Relaxed structures: SnSi3C2Ge2

Hydrostatic pressure was applied to SnSi3C2Ge2. The atoms and the lattice relaxed at each pressure.

SnSi3C2Ge2 (Cmm2), unstable to distortion according to a learned potential, relaxed in PBEsol (GPAW):
{"group": "Cmm2", "cell": {"a": 6.3, "b": 7.75, "c": 5.316}, "sites": [["C", "4e", 0, 0.2119, 0.496], ["Ge", "4d", 0.2378, 0.5, 0.0417], ["Si", "2a", 0, 0, 0.6826], ["Si", "4c", 0.25, 0.25, 0.3047], ["Sn", "2b", 0, 0.5, 0.6326]]}

SnSi3C2Ge2 (Cmm2), at 2.5 GPa, relaxed in r2SCAN (VASP):
{"group": "Cmm2", "cell": {"a": 6.289, "b": 7.677, "c": 5.277}, "sites": [["C", "4e", 0, 0.2127, 0.4947], ["Ge", "4d", 0.2418, 0.5, 0.041], ["Si", "2a", 0, 0, 0.6827], ["Si", "4c", 0.25, 0.25, 0.3034], ["Sn", "2b", 0, 0.5, 0.6389]]}

SnSi3C2Ge2 (Cmm2), at 2.5 GPa, relaxed in PBEsol (GPAW):
{"group": "Cmm2", "cell": {"a": 6.25, "b": 7.704, "c": 5.274}, "sites": [["C", "4e", 0, 0.2121, 0.4972], ["Ge", "4d", 0.2373, 0.5, 0.0414], ["Si", "2a", 0, 0, 0.6838], ["Si", "4c", 0.25, 0.25, 0.304], ["Sn", "2b", 0, 0.5, 0.631]]}

SnSi3C2Ge2 (Cmm2), at 5 GPa, relaxed in r2SCAN (VASP):
{"group": "Cmm2", "cell": {"a": 6.243, "b": 7.636, "c": 5.239}, "sites": [["C", "4e", 0, 0.2125, 0.4957], ["Ge", "4d", 0.2408, 0.5, 0.0408], ["Si", "2a", 0, 0, 0.6841], ["Si", "4c", 0.25, 0.25, 0.303], ["Sn", "2b", 0, 0.5, 0.6368]]}

SnSi3C2Ge2 (Cmm2), at 5 GPa, relaxed in PBEsol (GPAW):
{"group": "Cmm2", "cell": {"a": 6.201, "b": 7.668, "c": 5.236}, "sites": [["C", "4e", 0, 0.212, 0.4984], ["Ge", "4d", 0.2363, 0.5, 0.0412], ["Si", "2a", 0, 0, 0.6849], ["Si", "4c", 0.25, 0.25, 0.3036], ["Sn", "2b", 0, 0.5, 0.6287]]}

SnSi3C2Ge2 (Cmm2), at 7.5 GPa, relaxed in r2SCAN (VASP):
{"group": "Cmm2", "cell": {"a": 6.2, "b": 7.598, "c": 5.205}, "sites": [["C", "4e", 0, 0.2124, 0.4966], ["Ge", "4d", 0.2398, 0.5, 0.0407], ["Si", "2a", 0, 0, 0.6852], ["Si", "4c", 0.25, 0.25, 0.3026], ["Sn", "2b", 0, 0.5, 0.6349]]}

SnSi3C2Ge2 (Cmm2), at 7.5 GPa, relaxed in PBEsol (GPAW):
{"group": "Cmm2", "cell": {"a": 6.161, "b": 7.628, "c": 5.198}, "sites": [["C", "4e", 0, 0.2121, 0.4994], ["Ge", "4d", 0.236, 0.5, 0.041], ["Si", "2a", 0, 0, 0.6858], ["Si", "4c", 0.25, 0.25, 0.3029], ["Sn", "2b", 0, 0.5, 0.6275]]}
